Relaxed structures: Ta2NbTe6

Films of Ta2NbTe6 with (010) faces were cut to different thicknesses. Each has the bulk's composition, and bare surfaces. Indices refer to the conventional cell of the ordered crystal (Cm). The in-plane lattice was held at the bulk's, and all atoms relaxed.

The (010) surface of Ta2NbTe6 (Cm), 3.6 Å film, relaxed in PBE (GPAW):
18
Lattice="14.5414 0.2513 0 -2.6969 9.2586 0 0 0 14.7951" pbc="T T F"
Te 2.148 0.629 5.925
Te 6.641 2.642 5.893
Te 10.959 3.866 5.902
Te 0.897 5.634 5.912
Te 5.191 6.868 5.895
Te 9.698 8.89 5.919
Ta 11.663 1.754 7.4
Nb 8.797 3.254 7.389
Ta 5.926 4.754 7.385
Ta 3.044 6.258 7.395
Nb 0.178 7.758 7.406
Ta -2.693 9.257 7.41
Te 9.516 1.13 8.883
Te 13.811 2.365 8.9
Te 3.775 4.135 8.876
Te 8.07 5.384 8.87
Te -1.978 7.146 8.903
Te 2.34 8.369 8.893

The (010) surface of Ta2NbTe6 (Cm), 5.4 Å film, relaxed in PBE (GPAW):
27
Lattice="14.5414 0.2513 0 -2.6969 9.2586 0 0 0 16.5901" pbc="T T F"
Te 7.083 2.489 6.111
Te 10.512 4.023 6.111
Te 4.754 6.936 6.11
Te 10.137 8.83 6.11
Te 1.732 0.767 6.166
Te 1.314 5.485 6.166
Ta 11.658 1.793 6.981
Ta 5.934 4.716 6.981
Nb 0.174 7.755 7.001
Ta 0.042 0.02 8.295
Te 9.581 0.536 8.295
Te -0.785 2.758 8.295
Nb 8.799 3.257 8.295
Te 3.837 3.497 8.295
Te 8.011 5.976 8.295
Ta 3.004 6.234 8.295
Te 12.587 6.809 8.295
Te 2.303 8.954 8.295
Ta 11.658 1.793 9.609
Ta 5.934 4.716 9.609
Nb 0.174 7.755 9.589
Te 1.732 0.767 10.425
Te 1.314 5.485 10.424
Te 7.083 2.489 10.479
Te 10.512 4.023 10.48
Te 4.754 6.936 10.48
Te 10.137 8.83 10.48

The (010) surface of Ta2NbTe6 (Cm), 7.2 Å film, relaxed in PBE (GPAW):
36
Lattice="14.5414 0.2513 0 -2.6969 9.2586 0 0 0 18.3852" pbc="T T F"
Te 6.94 2.619 5.571
Te 10.455 3.47 5.577
Te 1.393 5.94 5.581
Te 4.958 7.106 5.658
Te 1.79 0.32 6.572
Te 10.03 9.118 6.579
Ta 5.954 4.834 6.697
Ta 11.645 2.084 7.448
Nb 0.162 7.349 7.437
Nb 8.543 3.259 7.747
Ta 3.276 6.262 7.659
Te 3.809 3.596 7.861
Te 8.09 5.94 7.973
Te -0.71 2.638 8.796
Te 12.52 6.834 8.838
Te 9.755 0.883 8.926
Te 2.078 8.599 8.871
Ta 11.834 9.493 8.925
Te 6.597 2.079 9.547
Te 10.697 4.096 9.514
Ta 5.912 4.738 9.46
Te 1.136 5.387 9.459
Te 5.212 7.393 9.59
Te 2.168 1.185 10.412
Te 9.731 8.351 10.524
Nb -0.076 7.763 10.638
Ta 11.895 1.758 10.726
Nb 8.781 2.845 10.948
Ta 3.026 6.588 10.937
Ta 0.032 0.079 11.688
Te 4.107 4.363 11.806
Te 7.713 5.075 11.813
Te 13.578 2.603 12.727
Te 10.012 1.436 12.804
Te -1.679 7.122 12.814
Te 1.835 7.974 12.808
